Relaxed structures: Ag2SiS3

The amount of Pt in Ag2SiS3 was varied, by putting it in place of one Ag atom (4-fold site) in cells of 48 and 24 atoms. In each cell the atoms and the lattice relaxed.

Pt substituting for Ag (4-fold site) in Ag2SiS3 (P21/c), 6.25% Pt, spin-polarized, relaxed in HSE06:
48
Lattice="-6.6473 6.769 0.0167 6.6656 6.7878 0.12 6.2595 -0.1137 -11.6842" pbc="T T T"
Si 10.55 5.539 -11.588
Si 3.946 5.589 -11.632
S 8.382 5.528 -11.467
Si 1.866 7.612 -11.532
S 1.782 5.45 -11.45
Ag 5.473 2.465 -10.414
Ag 5.487 9.209 -10.214
S 4.888 4.878 -9.889
S 7.897 8.574 -9.871
S 4.766 11.577 -9.823
S 1.147 8.443 -9.714
Ag 2.842 3.482 -9.034
Ag 2.776 10.168 -8.778
Ag 6.415 6.718 -8.624
Pt -0.036 7.073 -8.069
S 1.479 5.342 -7.659
S 4.745 1.652 -7.646
S 4.551 8.354 -7.539
S 8.251 5.384 -7.431
Ag 4.103 12.69 -7.396
Ag 3.843 5.977 -7.06
S 7.65 9.057 -5.997
Si 0.807 4.425 -5.864
Si -1.099 9.124 -5.789
S 1.058 9.114 -5.798
Si 5.482 9.083 -5.805
S -1.35 4.457 -5.736
Si 7.538 4.499 -5.671
S 5.361 4.516 -5.598
Ag 2.435 0.735 -4.691
Ag 2.486 7.423 -4.417
S 1.713 5.064 -4.081
S -1.883 8.192 -4.088
S 4.828 8.23 -4.006
S 1.751 11.98 -3.879
Ag -0.147 6.666 -2.926
Ag 3.276 3.187 -2.819
Ag 6.494 6.697 -2.772
Ag 3.343 10.078 -2.809
S -1.636 4.848 -1.733
S 4.975 4.797 -1.688
S 1.419 8.51 -1.732
S 1.365 1.704 -1.618
Ag 0.69 4.071 -1.205
Ag 0.69 10.867 -1.171
S 4.462 7.826 -0.083
S -2.237 7.865 -0.051
Si 2.302 7.798 0.035

Pt substituting for Ag (4-fold site) in Ag2SiS3 (P21/c), 6.25% Pt, spin-polarized, relaxed in PBEsol:
48
Lattice="-6.4259 6.5597 -0.0007 6.4729 6.6063 0.14 6.0304 -0.1011 -11.4707" pbc="T T T"
Si 1.804 7.429 -11.356
Si 8.261 7.498 -11.364
S 1.681 5.263 -11.164
S 8.096 5.333 -11.095
Ag 5.266 2.329 -10.185
Ag 5.285 8.935 -10.118
S 4.845 4.757 -9.712
S 7.666 8.433 -9.581
S 4.832 11.321 -9.638
S 1.187 8.318 -9.524
Ag 2.861 3.441 -8.741
Ag 2.863 9.945 -8.64
Ag 6.11 6.641 -8.448
Pt -0.181 6.986 -8.049
S 1.308 5.254 -7.625
S 4.345 1.643 -7.473
S 7.963 5.293 -7.391
S 4.287 8.115 -7.375
Ag 3.988 12.288 -7.239
Ag 3.651 5.738 -6.937
S 1.049 8.792 -5.853
S 7.443 8.772 -5.945
Si 0.756 4.325 -5.788
Si -1.11 8.835 -5.672
Si 7.32 4.393 -5.602
Si 5.277 8.806 -5.643
S -1.399 4.364 -5.532
S 5.139 4.446 -5.416
Ag 2.29 0.806 -4.518
Ag 2.367 7.289 -4.396
S 1.765 4.921 -4.03
S -1.788 7.878 -3.933
S 4.7 7.909 -3.833
S 1.842 11.6 -3.837
Ag -0.057 6.346 -2.884
Ag 3.093 3.058 -2.76
Ag 6.385 6.389 -2.742
Ag 3.153 9.656 -2.691
S -1.594 4.589 -1.782
S 4.812 4.601 -1.707
S 1.258 8.231 -1.659
S 1.231 1.646 -1.636
Ag 0.723 4.006 -1.111
Ag 0.73 10.601 -1.09
S -2.074 7.668 -0.203
S 4.389 7.674 -0.154
Si -2.188 5.5 0.012
Si 4.227 5.498 0.102

Pt substituting for Ag (4-fold site) in Ag2SiS3 (P21/c), 6.25% Pt, spin-polarized, relaxed in r2SCAN:
48
Lattice="-6.5597 6.7001 0.0091 6.5964 6.7369 0.1468 6.1544 -0.1219 -11.5554" pbc="T T T"
Si 1.83 7.541 -11.411
S 1.731 5.377 -11.275
S 8.264 5.452 -11.231
Ag 5.395 2.411 -10.324
Ag 5.409 9.11 -10.172
S 4.888 4.85 -9.792
S 7.822 8.554 -9.693
S 4.826 11.507 -9.723
S 1.176 8.415 -9.59
Ag 2.917 3.432 -8.811
Ag 2.838 10.115 -8.669
Ag 6.248 6.736 -8.515
Pt -0.141 7.059 -8.035
S 1.361 5.307 -7.647
S 4.565 1.677 -7.518
S 8.118 5.386 -7.384
S 4.411 8.288 -7.412
Ag 4.053 12.557 -7.294
Ag 3.731 5.877 -6.99
S 7.559 8.964 -5.955
Si 0.764 4.384 -5.829
S 1.056 9.025 -5.796
Si -1.103 9.048 -5.688
Si 5.39 8.989 -5.689
S -1.389 4.417 -5.609
Si 7.457 4.484 -5.614
S 5.274 4.515 -5.473
Ag 2.373 0.792 -4.587
Ag 2.442 7.384 -4.412
S 1.752 5 -4.077
S -1.823 8.078 -3.984
S 4.795 8.099 -3.891
S 1.823 11.851 -3.844
Ag -0.076 6.507 -2.9
Ag 3.158 3.117 -2.777
Ag 6.486 6.553 -2.731
Ag 3.237 9.887 -2.716
S -1.64 4.732 -1.752
S 4.885 4.715 -1.693
S 1.323 8.398 -1.661
S 1.279 1.673 -1.6
Ag 0.708 4.067 -1.136
Ag 0.702 10.792 -1.1
S -2.171 7.802 -0.136
S 4.436 7.784 -0.118
Si -2.261 5.634 0.029
Si 4.274 5.607 0.099
Si 2.277 7.737 0.094

Pt substituting for Ag (4-fold site) in Ag2SiS3 (P21/c), 12.5% Pt, spin-polarized, relaxed in HSE06:
24
Lattice="6.6236 -0.0279 0.1676 -0.0277 6.951 0.1224 0.6021 0.2088 11.6911" pbc="T T T"
Si 2.176 0.945 0.13
S 1.968 5.737 0.264
Ag 5.726 2.598 1.454
S 1.413 1.759 1.941
S 4.969 4.926 1.918
Ag 2.735 3.756 2.552
Pt 0.525 0.401 3.745
S 5.297 1.756 4.216
S 2.081 5.692 4.202
Ag 4.576 6.161 4.451
S 1.657 2.66 5.82
Si 6.118 2.538 6.004
Si 1.376 4.807 6.005
S 5.837 4.698 6.197
Ag 3.064 0.881 7.093
S 5.361 1.641 7.743
S 2.247 5.522 7.769
Ag 0.435 7.089 8.772
Ag 3.957 3.351 9.169
S 1.924 1.994 10.089
S 5.465 5.185 10.066
Ag 1.161 4.372 10.414
S 4.936 1.184 11.718
Si 4.751 5.959 11.875

Pt substituting for Ag (4-fold site) in Ag2SiS3 (P21/c), 12.5% Pt, spin-polarized, relaxed in PBEsol (doubtful: this method may have relaxed the cell to another structure than the given one):
24
Lattice="6.4447 0.1146 0.1482 0.1233 6.6127 0.0334 0.5626 0.0702 11.4159" pbc="T T T"
Si 2.203 1.038 0.135
S 2.141 5.478 0.345
Ag 5.565 2.447 1.565
S 5.275 4.912 1.854
S 1.562 1.9 1.965
Ag 3.062 3.788 2.565
Pt 6.586 0.704 3.794
S 4.539 1.778 3.967
S 1.926 5.599 4.087
Ag 4.418 5.899 4.335
Si 5.985 2.2 5.588
S 1.748 2.377 5.556
Si 1.341 4.475 5.819
S 5.633 4.394 5.918
Ag 2.941 0.786 7.033
S 5.289 1.389 7.427
S 2.375 5.085 7.556
Ag 0.598 6.584 8.614
Ag 3.843 3.122 8.661
S 5.464 4.775 9.693
S 1.859 1.799 9.779
Ag 1.403 4.215 10.129
S 4.927 1.197 11.276
Si 4.885 5.631 11.511

Pt substituting for Ag (4-fold site) in Ag2SiS3 (P21/c), 12.5% Pt, spin-polarized, relaxed in r2SCAN (doubtful: this method may have relaxed the cell to another structure than the given one):
24
Lattice="6.5739 0.0808 0.2047 0.0881 6.7631 0.0566 0.6715 0.1065 11.4713" pbc="T T T"
Si 2.197 1.022 0.146
S 2.107 5.627 0.367
Ag 5.702 2.588 1.426
S 1.52 1.919 1.948
S 5.229 5.012 1.897
Ag 3.107 3.725 2.666
Pt 0.273 0.569 3.728
S 4.844 1.808 4.029
S 2.034 5.706 4.161
Ag 4.554 6.062 4.506
S 1.843 2.503 5.618
Si 6.216 2.258 5.677
Si 1.425 4.598 5.881
S 5.856 4.457 6.009
Ag 3.116 0.78 7.034
S 5.486 1.431 7.486
S 2.411 5.226 7.629
Ag 3.972 3.208 8.702
Ag 0.635 6.775 8.698
S 5.569 4.909 9.832
S 1.964 1.867 9.873
Ag 1.387 4.295 10.264
S 5.025 1.197 11.385
Si 4.957 5.781 11.622
